Ni3PtCu12 (Im-3m)

Ni3PtCu12 was built from PtCu3 (Pm-3m) by replacing 75% of the Pt by Ni in an ordered pattern.

How was it computed?
VASP relaxed the cell in r2SCAN, with PBE PAW potentials (Ni, Cu, Pt), a 500 eV cutoff, Gaussian smearing of 0.1 eV. A copy was also relaxed with the machine-learned potential PET-OMat-S.

Computing times, on virtual CPUs of a shared Intel Xeon server
Method | k-points | One run
r2SCAN (VASP) | 6×6×6 | not given
r2SCAN (GPAW) | 6×6×6 | 3.8 min on 8 CPUs
PET-OMat-S | n/a | under 1 s on 1 CPU
PBEsol+DMFT (w2dynamics) | 8×8×8 | not given
One run is the wall time to compute the 16-atom cell from scratch, at fixed geometry with those k-points, plus any analysis of its bands, orbitals and charges, which differs between methods. DMFT's k-points and times are for primitive cells, which can have fewer atoms, and one run covers its bands and all the iterations of its loop.

The properties listed below are for a state with no moment on Ni. The density of states is a broadened average over interpolated bands, and can be 20% or more from the value at the Fermi level itself.

Where are the atoms?
The crystal is cubic (Im-3m). Its primitive cell in extended XYZ format, in Å:
16
Lattice="3.5869 3.5869 3.5869 -3.5869 3.5869 -3.5869 -3.5869 3.5869 3.5869" pbc="T T T"
Cu -3.587 5.35 -1.763
Cu -3.587 5.35 1.763
Cu 0 5.411 5.35
Cu 0 5.411 1.824
Cu -1.824 3.587 -1.824
Cu -1.824 3.587 1.824
Cu -1.763 7.174 1.763
Cu 1.824 3.587 1.824
Cu -1.763 5.35 3.587
Cu -1.824 5.411 0
Cu 1.763 5.35 3.587
Cu -5.35 5.411 0
Ni 0 0 0
Ni -3.587 3.587 0
Ni 0 3.587 3.587
Pt 0 3.587 0

What is known of its stability?
At 0 K, PET-OMat-S finds no imaginary vibration at the zone centre. Its r2SCAN energy of mixing from PtCu3 and NiCu3 in the Pm-3m structure is +7 meV/atom.

What does the calculation predict?
Property | Method and value
Formation energy (eV/atom) | r2SCAN gives −0.014, PET-OMat-S gives −0.024
Volume per atom (Å³) | r2SCAN gives 11.54, PET-OMat-S gives 11.85
Bulk modulus (GPa) | PET-OMat-S gives 163
Density of states within 0.4 eV of E_F (states/eV per atom) | r2SCAN gives 0.63

It has no band gap in r2SCAN, and the states at the Fermi level are mainly Ni d and Cu d. Dynamical mean-field theory (PBEsol+DMFT in w2dynamics; U = 8.5 eV and J = 0.93 eV on Ni d) describes the paramagnet at 600 K. Such results depend on U and J. The paramagnet is a Fermi liquid. It has a mass enhancement of 1.3 and no large unscreened d moment.